Computed properties of AgMn2AlO4 (I-42m)

AgMn2AlO4 was modelled from AgCd2AlO4 (I-42m) by replacing Cd by Mn.

How was it computed?
Structure relaxed by r2SCAN in our DFT code. Relaxed separately: the hybrid HSE06 (our DFT code) and PBEsol (our DFT code).

Computing times, on virtual CPUs of a shared AMD EPYC server
Method | k-points | One run
r2SCAN (our DFT code) | 10×10×10 | 3.9 min on 1 CPU
PBEsol (our DFT code) | 10×10×10 | 1.7 min on 1 CPU
mBEEF (VASP) | 10×10×10 | not given
HSE06 (our DFT code) | 8×8×8 | 94 s on 12 CPUs
PBEsol+DMFT (w2dynamics) | 10×10×10 | not given
One run is the wall time to compute the 8-atom cell from scratch, at fixed geometry with those k-points, plus any analysis of its bands, orbitals and charges, which differs between methods. DMFT's k-points and times are for primitive cells, which can have fewer atoms, and one run covers its bands and all the iterations of its loop.

The formation energy's elemental references include antiferromagnetic fcc Mn. Bulk AgMn2AlO4 was computed with parallel spins. At its relaxed geometry under PBEsol, the lower of two antiparallel starts ends about 170 meV per magnetic atom lower, so the moment, gap and stability given are not the ground state's.

Where are the atoms?
The crystal is tetragonal (I-42m). Its primitive cell in JSON:
{"lattice_angstrom": [[-2.4707, 2.4707, 4.2239], [2.4707, -2.4707, 4.2239], [2.4707, 2.4707, -4.2239]], "species": ["O", "O", "O", "O", "Al", "Ag", "Mn", "Mn"], "fractional": [[0.1721, 0.5749, 0.0], [0.4251, 0.4251, 0.5972], [0.5749, 0.1721, 0.0], [0.8279, 0.8279, 0.4028], [0.5, 0.5, 0.0], [0.0, 0.0, 0.0], [0.25, 0.75, 0.5], [0.75, 0.25, 0.5]]}

What does the calculation predict?
Property | r2SCAN | HSE06 | PBEsol
Band gap (eV) | 0.04 | 1.43 | 0.00
Formation energy (eV/atom) | −1.961 | −1.914 | −1.524
Spin moment per atom (μB) | 1.25 | 1.25 | 1.25
Volume per atom (Å³) | 12.89 | 13.02 | 12.66

The r2SCAN gap is so narrow that the bands may be crossed or inverted. Dynamical mean-field theory (PBEsol+DMFT in w2dynamics; U = 6.8 eV and J = 0.76 eV on Mn d; a static U of 8 eV on O p) describes the paramagnet at 600 K. Such results depend on U and J, and a gap is typically 0.6 eV off. The paramagnet is an insulator, whose gap is set by a wide band with few states. It has a gap of about 1.9 eV and unscreened d moments of up to 4.8 μB.

What is known of its stability?
At 0 K, r2SCAN finds no imaginary vibration at the zone centre.